Crystal record: Hg6SSeTe4 (P3m1)

This crystal was built from Cd6SSeTe4 (P3m1; itself made from CdTe by substitution) by replacing Cd by Hg.

r2SCAN: meta-GGA DFT (our DFT code), gave the structure
PBEsol: plane-wave DFT (our DFT code), relaxed for itself
PET-MAD-S 1.6: machine-learned potential, relaxed for itself

Computing times, on virtual CPUs of a shared AMD EPYC server
Method | k-points | One run
r2SCAN (our DFT code) | 7×7×1 | 93 s on 1 CPU
PBEsol (our DFT code) | 7×7×1 | 51 s on 1 CPU
HSE06 (VASP) | 4×4×1 | not given
PET-MAD-S 1.6 | n/a | under 1 s on 1 CPU
One run is the wall time to compute the 12-atom cell from scratch, at fixed geometry with those k-points, plus any analysis of its bands, orbitals and charges, which differs between methods.

The formation energy's elemental references include the S8 molecule.

The crystal is trigonal (P3m1). Its primitive cell in POSCAR format:
Hg6SSeTe4
1.0
4.5255 0 0
-2.2628 3.9192 0
0 0 22.2479
S Se Hg Te
1 1 6 4
Direct
0.3333 0.6667 0.7995
0.6667 0.3333 0.9491
0.3333 0.6667 0.9846
0.6667 0.3333 0.1602
0.3333 0.6667 0.3351
0.6667 0.3333 0.5098
0.3333 0.6667 0.684
0.6667 0.3333 0.8281
0.3333 0.6667 0.113
0.6667 0.3333 0.2876
0.3333 0.6667 0.4622
0.6667 0.3333 0.6368

Property | Method and value
Formation energy (eV/atom) | r2SCAN gives −0.182, PBEsol gives −0.135, PET-MAD-S 1.6 gives −0.197
Volume per atom (Å³) | r2SCAN gives 32.88, PBEsol gives 31.96, PET-MAD-S 1.6 gives 32.98
Bulk modulus (GPa) | PBEsol gives 44
Shear modulus (GPa) | PBEsol gives 13
Debye temperature from elasticity (K) | PBEsol gives 137

It has no band gap in r2SCAN. The hybrid HSE06 in our DFT code has no result, as its electronic state failed the program's own checks.

At 0 K, r2SCAN finds no imaginary vibration at the zone centre, though PET-MAD-S 1.6 finds a vibration that is very soft or unstable.